Relaxed structures: In2Ga3AsN4

In In2Ga3AsN4, one Ga atom in 9 (site 1 of 3) was replaced by Be or Sn. All runs used one cell of 30 atoms, in which the atoms and the lattice relaxed.

Be substituting for Ga (site 1 of 3) in In2Ga3AsN4 (P1), 1 in 9, spin-polarized, relaxed in PBEsol:
30
Lattice="-5.4102 -0.076 -5.3472 5.4606 0.0124 -5.397 -0.0849 -7.3737 5.3297" pbc="T T T"
N 0.987 -0.459 -7.524
Be -0.393 -1.221 -6.741
N -1.986 -0.404 -6.583
In 1.582 -3.951 -5.962
N 0.062 -2.43 -5.537
N -5.286 -0.122 -5.377
In -1.629 -3.703 -5.081
In 3.845 -1.266 -4.996
N 2.027 -5.249 -4.27
N -3.403 -2.805 -4.212
N 2.064 -0.299 -4.229
Ga 0.694 -6.653 -3.781
Ga 0.722 -1.677 -3.834
As -1.125 -5.276 -3.181
As -1.128 -0.395 -3.104
As 4.382 -2.743 -3.027
Ga -2.939 -6.71 -2.666
Ga 2.483 -4.161 -2.707
Ga -3.035 -1.73 -2.61
N -4.358 -5.379 -2.188
N 1.072 -2.838 -2.24
Ga -0.518 -3.731 -1.491
N 3.23 -5.175 -1.196
N -2.18 -2.732 -1.125
In 1.547 -6.431 -0.624
In 1.669 -1.465 -0.619
N 0.035 -4.952 -0.045
In -1.683 -6.247 0.285
Ga 0.708 -4.127 1.589
Ga -0.552 -6.189 3.878

Sn substituting for Ga (site 1 of 3) in In2Ga3AsN4 (P1), 1 in 9, relaxed in PBEsol:
30
Lattice="-5.5102 -0.0527 -5.4303 5.5757 -0.0027 -5.4947 -0.0665 -7.4598 5.4256" pbc="T T T"
N 1.265 -0.37 -7.76
Sn -0.479 -1.289 -6.947
N -2.302 -0.226 -6.586
In 1.718 -4.04 -6.071
N -5.429 -0.068 -5.466
N 0.155 -2.641 -5.436
In 3.88 -1.234 -5.171
In -1.656 -3.857 -5.064
N 2.107 -5.285 -4.314
N -3.423 -2.837 -4.277
N 2.112 -0.304 -4.303
Ga 0.768 -6.666 -3.921
Ga 0.802 -1.714 -3.824
As 4.396 -2.889 -3.315
As -1.053 -0.377 -3.181
As -1.116 -5.411 -3.146
Ga -3.086 -6.711 -2.721
Ga 2.5 -4.224 -2.703
Ga -2.935 -1.756 -2.716
N -4.467 -5.369 -2.235
N 1.107 -2.886 -2.232
Ga -0.507 -3.789 -1.5
N 3.331 -5.223 -1.218
N -2.191 -2.754 -1.184
In 1.632 -6.464 -0.608
In 1.593 -1.512 -0.562
N 0.087 -5.008 -0.045
In -1.686 -6.238 0.369
Ga 0.749 -4.164 1.594
Ga -0.559 -6.243 3.933
